Relaxed structures: VSe2

In a sheet of VSe2, every Se atom was replaced by S or Te. Each began in the structure of VSe2, and the atoms and the in-plane lattice relaxed within its symmetry.

A sheet of VSe2, spin-polarized, relaxed in vdW-DF (SIESTA):
3
Lattice="3.5223 0 0 -1.7612 3.0504 0 0 0 16.1501" pbc="T T F"
Se 1.761 1.017 6.508
V 0 0 8.075
Se 0 2.034 9.642

A sheet of VS2, spin-polarized, relaxed in PBE (VASP):
3
Lattice="3.1806 0 0 -1.5903 2.7545 0 0 0 15.9746" pbc="T T F"
S 1.59 0.918 6.518
V 0 0 7.987
S 0 1.836 9.457

A sheet of VS2, spin-polarized, relaxed in vdW-DF (SIESTA) (doubtful):
3
Lattice="3.3214 0 0 -1.6607 2.8764 0 0 0 15.9746" pbc="T T F"
S 1.661 0.959 6.53
V 0 0 7.987
S 0 1.918 9.444

A sheet of VTe2, spin-polarized, relaxed in PBE (VASP):
3
Lattice="3.6032 0 0 -1.8016 3.1205 0 0 0 16.4424" pbc="T T F"
Te 1.802 1.04 6.488
V 0 0 8.221
Te 0 2.08 9.954

A sheet of VTe2, spin-polarized, relaxed in PBEsol (GPAW):
3
Lattice="3.4843 0 0 -1.7422 3.0175 0 0 0 16.4424" pbc="T T F"
Te 1.742 1.006 6.476
V 0 0 8.221
Te 0 2.012 9.967

A sheet of VTe2, spin-polarized, relaxed in r2SCAN (VASP):
3
Lattice="3.6729 0 0 -1.8365 3.1808 0 0 0 16.4424" pbc="T T F"
Te 1.836 1.06 6.509
V 0 0 8.221
Te 0 2.121 9.934

A sheet of VTe2, spin-polarized, relaxed in vdW-DF (SIESTA):
3
Lattice="3.7989 0 0 -1.8994 3.2899 0 0 0 16.4424" pbc="T T F"
Te 1.899 1.097 6.495
V 0 0 8.221
Te 0 2.193 9.947

A sheet of VS2, held on the lattice of VSe2, spin-polarized, relaxed in PBE (VASP):
3
Lattice="3.3486 0 0 -1.6743 2.9 0 0 0 16.1501" pbc="T T F"
S 1.674 0.967 6.675
V 0 0 8.075
S 0 1.933 9.475

A sheet of VS2, held on the lattice of VSe2, spin-polarized, relaxed in r2SCAN (VASP):
3
Lattice="3.4168 0 0 -1.7084 2.959 0 0 0 16.1501" pbc="T T F"
S 1.708 0.986 6.711
V 0 0 8.075
S 0 1.973 9.44

A sheet of VS2, held on the lattice of VSe2, spin-polarized, relaxed in vdW-DF (SIESTA):
3
Lattice="3.5223 0 0 -1.7611 3.0504 0 0 0 16.1501" pbc="T T F"
S 1.761 1.017 6.697
V 0 0 8.075
S 0 2.034 9.453
